Relaxed structures: Sn3C2Ge

Films of Sn3C2Ge with (11-20) faces were cut to different thicknesses. Each has the bulk's composition, and bare surfaces. Indices refer to the conventional cell of the ordered crystal (P3m1). The in-plane lattice was held at the bulk's, and all atoms relaxed.

The (11-20) surface of Sn3C2Ge (P3m1), 3.7 Å film, relaxed in PBEsol:
12
Lattice="9.7177 0 0 0 6.4609 0 0 0 14.8651" pbc="T T F"
Ge 3.303 5.281 5.757
C 0.099 3.018 6.701
C 6.727 0.944 6.801
Sn 5.661 5.606 7.032
Sn 2.17 3.254 7.051
Sn 8.765 1.28 7.197
Sn 8.765 4.511 7.668
Sn 2.17 0.023 7.814
Sn 5.661 2.376 7.833
C 6.727 4.175 8.064
C 0.099 6.248 8.164
Ge 3.303 2.05 9.108

The (11-20) surface of Sn3C2Ge (P3m1), 5.6 Å film, relaxed in PBEsol:
18
Lattice="9.7177 0 0 0 6.4609 0 0 0 16.7302" pbc="T T F"
Ge 3.203 5.846 5.863
Sn 1.959 3.385 6.254
Sn 5.958 5.589 6.646
Sn 8.972 0.932 6.652
C 9.708 2.945 6.872
C 6.901 0.914 7.679
Ge 2.969 2.095 8.365
Sn 5.545 2.56 8.365
Sn 8.828 4.226 8.365
C 6.625 4.347 8.365
Sn 2.199 5.943 8.365
C 0.038 6.214 8.365
C 6.901 0.914 9.052
C 9.708 2.945 9.858
Sn 8.972 0.932 10.078
Sn 5.958 5.589 10.085
Sn 1.959 3.385 10.476
Ge 3.203 5.846 10.867

The (11-20) surface of Sn3C2Ge (P3m1), 7.5 Å film, relaxed in PBEsol:
24
Lattice="9.7177 0 0 0 6.4609 0 0 0 18.5953" pbc="T T F"
Ge 3.206 5.795 5.732
Sn 2.016 3.465 6.346
C 6.754 0.966 6.744
C 9.658 3.13 6.664
Sn 8.837 1.196 6.932
Sn 5.753 5.563 6.879
Ge 3.306 2.026 8.123
Sn 5.954 2.152 8.341
Sn 8.89 4.248 8.327
Sn 2.16 6.128 8.271
C 6.666 4.249 8.362
C 9.683 6.309 8.403
C 6.666 1.019 10.233
C 9.683 3.078 10.193
Sn 8.89 1.018 10.268
Sn 2.16 2.898 10.324
Sn 5.954 5.382 10.255
Ge 3.306 5.256 10.472
Sn 5.753 2.332 11.716
Sn 8.837 4.426 11.663
C 6.754 4.197 11.852
C 9.658 6.361 11.931
Sn 2.016 0.234 12.25
Ge 3.206 2.564 12.863
